Relaxed structures: Co2NBr

In Co2NBr, every Co atom was replaced by Mn or Ni. Each began in the structure of Co2NBr, and the atoms and the lattice relaxed within its symmetry.

Co2NBr (P3m1), spin-polarized, unstable to distortion according to a learned potential, relaxed in PBE (GPAW) (doubtful):
{"group": "P3m1", "cell": {"a": 3.259, "c": 6.38}, "sites": [["Br", "1b", "1/3", "2/3", 0.857], ["Co", "1a", 0, 0, 0.1115], ["Co", "1b", "1/3", "2/3", 0.3957], ["N", "1a", 0, 0, 0.3965]]}

Ni2NBr (P3m1), unstable to distortion according to a learned potential, relaxed in PBE (GPAW):
{"group": "P3m1", "cell": {"a": 3.292, "c": 6.203}, "sites": [["Br", "1b", "1/3", "2/3", 0.8375], ["N", "1a", 0, 0, 0.393], ["Ni", "1a", 0, 0, 0.1111], ["Ni", "1b", "1/3", "2/3", 0.4191]]}

Ni2NBr (P3m1), unstable to distortion according to a learned potential, relaxed in revPBE (VASP):
{"group": "P3m1", "cell": {"a": 3.324, "c": 6.261}, "sites": [["Br", "1b", "1/3", "2/3", 0.8396], ["N", "1a", 0, 0, 0.3914], ["Ni", "1a", 0, 0, 0.1114], ["Ni", "1b", "1/3", "2/3", 0.4183]]}

Ni2NBr (P3m1), unstable to distortion according to a learned potential, relaxed in LDA (CP2K):
{"group": "P3m1", "cell": {"a": 3.2, "c": 6.016}, "sites": [["Br", "1b", "1/3", "2/3", 0.8362], ["N", "1a", 0, 0, 0.3968], ["Ni", "1a", 0, 0, 0.1113], ["Ni", "1b", "1/3", "2/3", 0.4165]]}
